Na2SnCl5F (Cm)

This crystal was modelled from Na2TiF6 (P-31m) by replacing Ti by Sn, then replacing 83.3% of the F by Cl in an ordered pattern.

The geometry is from r2SCAN (500 eV cutoff) under symmetry constraints. Values from the hybrid HSE06 and PBEsol follow a separate relaxation.

Computing times, on virtual CPUs of a shared AMD EPYC server
Method | k-points | One run
r2SCAN | 5×5×5 | 82 s on 1 CPU
PBEsol | 5×5×5 | 49 s on 1 CPU
r2SCAN+D3(BJ)-ATM | 5×5×5 | 38 s on 1 CPU
HSE06 | 3×3×3 | 51 s on 1 CPU
One run is the wall time to compute the 9-atom cell from scratch, at fixed geometry with those k-points, plus any analysis of its bands, orbitals and charges, which differs between methods. Semilocal runs correct the energies, forces and stresses of HSE06 for a coarse k-mesh, and a single run's time leaves them out.

A machine-learned potential finds that this structure, once disturbed, distorts and gains at least 46 meV per atom. The HSE06 k-mesh is coarse, which can put its gap about 0.05 eV off.

The crystal is monoclinic (Cm). Its primitive cell in JSON:
{"lattice_angstrom": [[6.715, -0.3128, -0.1353], [-3.6284, 5.659, -0.1353], [-0.1168, -0.2022, 5.7559]], "species": ["Cl", "Cl", "Cl", "Cl", "Cl", "F", "Na", "Na", "Sn"], "fractional": [[0.3345, 0.0341, 0.304], [0.723, 0.0103, 0.7571], [0.0341, 0.3345, 0.304], [0.0103, 0.723, 0.7571], [0.6794, 0.6794, 0.2649], [0.2837, 0.2837, 0.7442], [0.3133, 0.6017, 0.9302], [0.6017, 0.3133, 0.9302], [0.02, 0.02, 0.5082]]}

Property | r2SCAN | HSE06 | PBEsol
Band gap (eV) | 3.14 | 4.07 | 2.54
Formation energy (eV/atom) | −1.765 | −1.627 | −1.574
Volume per atom (Å³) | 23.54 | 24.29 | 23.56
Mean static permittivity | 6.5 | n/a | n/a
Harmonic-mean electron mass (m_e) | 0.648 | 0.592 | 0.586
Long-wavelength refractive index | 1.65 | n/a | 1.70

In r2SCAN the gap is indirect; the valence edge is mainly Cl p; the conduction edge is mainly Sn s and Cl p.

At 0 K, r2SCAN finds no imaginary vibration at the zone centre, though PBEsol finds almost no stiffness against one strain.